Relaxed structures: CaLaAl4

In CaLaAl4, every Al atom was replaced by Ga, In or Sn. Each began in the structure of CaLaAl4, and the atoms and the lattice relaxed within its symmetry.

CaLaAl4 (F-43m), relaxed in r2SCAN (our DFT code):
{"group": "F-43m", "cell": {"a": 8.061}, "sites": [["Al", "16e", 0.1248, 0.1248, 0.6248], ["Ca", "4a", 0, 0, 0], ["La", "4c", 0.25, 0.25, 0.25]]}

CaLaAl4 (F-43m), relaxed in PBEsol (our DFT code):
{"group": "F-43m", "cell": {"a": 8.003}, "sites": [["Al", "16e", 0.1247, 0.1247, 0.6247], ["Ca", "4a", 0, 0, 0], ["La", "4c", 0.25, 0.25, 0.25]]}

CaLaAl4 (F-43m), relaxed in r2SCAN+SOC (our DFT code):
{"group": "F-43m", "cell": {"a": 8.061}, "sites": [["Al", "16e", 0.1248, 0.1248, 0.6248], ["Ca", "4a", 0, 0, 0], ["La", "4c", 0.25, 0.25, 0.25]]}

CaLaAl4 (F-43m), relaxed in mBEEF (VASP):
{"group": "F-43m", "cell": {"a": 8.047}, "sites": [["Al", "16e", 0.1247, 0.1247, 0.6247], ["Ca", "4a", 0, 0, 0], ["La", "4c", 0.25, 0.25, 0.25]]}

CaLaAl4 (F-43m), relaxed in HSE06 (our DFT code):
{"group": "F-43m", "cell": {"a": 8.089}, "sites": [["Al", "16e", 0.1246, 0.1246, 0.6246], ["Ca", "4a", 0, 0, 0], ["La", "4c", 0.25, 0.25, 0.25]]}

CaLaAl4 (F-43m), relaxed in LDA (CP2K):
{"group": "F-43m", "cell": {"a": 7.926}, "sites": [["Al", "16e", 0.1247, 0.1247, 0.6247], ["Ca", "4a", 0, 0, 0], ["La", "4c", 0.25, 0.25, 0.25]]}

CaLaGa4 (F-43m), relaxed in PBEsol (our DFT code):
{"group": "F-43m", "cell": {"a": 7.89}, "sites": [["Ca", "4a", 0, 0, 0], ["Ga", "16e", 0.1249, 0.1249, 0.6249], ["La", "4c", 0.25, 0.25, 0.25]]}

CaLaGa4 (F-43m), relaxed in r2SCAN+SOC (our DFT code):
{"group": "F-43m", "cell": {"a": 7.963}, "sites": [["Ca", "4a", 0, 0, 0], ["Ga", "16e", 0.125, 0.125, 0.625], ["La", "4c", 0.25, 0.25, 0.25]]}

CaLaGa4 (F-43m), relaxed in mBEEF (VASP):
{"group": "F-43m", "cell": {"a": 7.954}, "sites": [["Ca", "4a", 0, 0, 0], ["Ga", "16e", 0.123, 0.123, 0.623], ["La", "4c", 0.25, 0.25, 0.25]]}

CaLaGa4 (F-43m), relaxed in HSE06 (our DFT code):
{"group": "F-43m", "cell": {"a": 8.014}, "sites": [["Ca", "4a", 0, 0, 0], ["Ga", "16e", 0.1249, 0.1249, 0.6249], ["La", "4c", 0.25, 0.25, 0.25]]}

CaLaGa4 (F-43m), relaxed in LDA (CP2K):
{"group": "F-43m", "cell": {"a": 7.822}, "sites": [["Ca", "4a", 0, 0, 0], ["Ga", "16e", 0.125, 0.125, 0.625], ["La", "4c", 0.25, 0.25, 0.25]]}

CaLaIn4 (F-43m), relaxed in PBEsol (our DFT code):
{"group": "F-43m", "cell": {"a": 8.572}, "sites": [["Ca", "4a", 0, 0, 0], ["In", "16e", 0.1249, 0.1249, 0.6249], ["La", "4c", 0.25, 0.25, 0.25]]}

CaLaIn4 (F-43m), relaxed in r2SCAN+SOC (our DFT code):
{"group": "F-43m", "cell": {"a": 8.662}, "sites": [["Ca", "4a", 0, 0, 0], ["In", "16e", 0.125, 0.125, 0.625], ["La", "4c", 0.25, 0.25, 0.25]]}

CaLaIn4 (F-43m), relaxed in mBEEF (VASP):
{"group": "F-43m", "cell": {"a": 8.668}, "sites": [["Ca", "4a", 0, 0, 0], ["In", "16e", 0.1248, 0.1248, 0.6248], ["La", "4c", 0.25, 0.25, 0.25]]}

CaLaIn4 (F-43m), relaxed in HSE06 (our DFT code):
{"group": "F-43m", "cell": {"a": 8.693}, "sites": [["Ca", "4a", 0, 0, 0], ["In", "16e", 0.125, 0.125, 0.625], ["La", "4c", 0.25, 0.25, 0.25]]}

CaLaIn4 (F-43m), relaxed in LDA (CP2K):
{"group": "F-43m", "cell": {"a": 8.486}, "sites": [["Ca", "4a", 0, 0, 0], ["In", "16e", 0.1249, 0.1249, 0.6249], ["La", "4c", 0.25, 0.25, 0.25]]}

CaLaSn4 (F-43m), unstable to distortion according to a learned potential, relaxed in PBEsol (our DFT code):
{"group": "F-43m", "cell": {"a": 8.739}, "sites": [["Ca", "4a", 0, 0, 0], ["La", "4c", 0.25, 0.25, 0.25], ["Sn", "16e", 0.1252, 0.1252, 0.6252]]}

CaLaSn4 (F-43m), unstable to distortion according to a learned potential, relaxed in r2SCAN+SOC (our DFT code):
{"group": "F-43m", "cell": {"a": 8.827}, "sites": [["Ca", "4a", 0, 0, 0], ["La", "4c", 0.25, 0.25, 0.25], ["Sn", "16e", 0.1252, 0.1252, 0.6252]]}

CaLaSn4 (F-43m), unstable to distortion according to a learned potential, relaxed in mBEEF (VASP):
{"group": "F-43m", "cell": {"a": 8.795}, "sites": [["Ca", "4a", 0, 0, 0], ["La", "4c", 0.25, 0.25, 0.25], ["Sn", "16e", 0.1252, 0.1252, 0.6252]]}

CaLaSn4 (F-43m), unstable to distortion according to a learned potential, relaxed in HSE06 (our DFT code):
{"group": "F-43m", "cell": {"a": 8.84}, "sites": [["Ca", "4a", 0, 0, 0], ["La", "4c", 0.25, 0.25, 0.25], ["Sn", "16e", 0.1254, 0.1254, 0.6254]]}

CaLaSn4 (F-43m), unstable to distortion according to a learned potential, relaxed in LDA (CP2K):
{"group": "F-43m", "cell": {"a": 8.663}, "sites": [["Ca", "4a", 0, 0, 0], ["La", "4c", 0.25, 0.25, 0.25], ["Sn", "16e", 0.1254, 0.1254, 0.6254]]}

CaLaGa4 (F-43m), held on the lattice of CaLaAl4, relaxed in r2SCAN (our DFT code):
{"group": "F-43m", "cell": {"a": 8.061}, "sites": [["Ca", "4a", 0, 0, 0], ["Ga", "16e", 0.1249, 0.1249, 0.6249], ["La", "4c", 0.25, 0.25, 0.25]]}

CaLaGa4 (F-43m), held on the lattice of CaLaAl4, relaxed in PBEsol (our DFT code):
{"group": "F-43m", "cell": {"a": 8.003}, "sites": [["Ca", "4a", 0, 0, 0], ["Ga", "16e", 0.1248, 0.1248, 0.6248], ["La", "4c", 0.25, 0.25, 0.25]]}

CaLaGa4 (F-43m), held on the lattice of CaLaAl4, relaxed in r2SCAN+SOC (our DFT code):
{"group": "F-43m", "cell": {"a": 8.061}, "sites": [["Ca", "4a", 0, 0, 0], ["Ga", "16e", 0.1249, 0.1249, 0.6249], ["La", "4c", 0.25, 0.25, 0.25]]}

CaLaGa4 (F-43m), held on the lattice of CaLaAl4, relaxed in mBEEF (VASP):
{"group": "F-43m", "cell": {"a": 8.047}, "sites": [["Ca", "4a", 0, 0, 0], ["Ga", "16e", 0.1237, 0.1237, 0.6237], ["La", "4c", 0.25, 0.25, 0.25]]}

CaLaGa4 (F-43m), held on the lattice of CaLaAl4, relaxed in HSE06 (our DFT code):
{"group": "F-43m", "cell": {"a": 8.089}, "sites": [["Ca", "4a", 0, 0, 0], ["Ga", "16e", 0.1248, 0.1248, 0.6248], ["La", "4c", 0.25, 0.25, 0.25]]}

CaLaGa4 (F-43m), held on the lattice of CaLaAl4, relaxed in LDA (CP2K):
{"group": "F-43m", "cell": {"a": 7.925}, "sites": [["Ca", "4a", 0, 0, 0], ["Ga", "16e", 0.1249, 0.1249, 0.6249], ["La", "4c", 0.25, 0.25, 0.25]]}
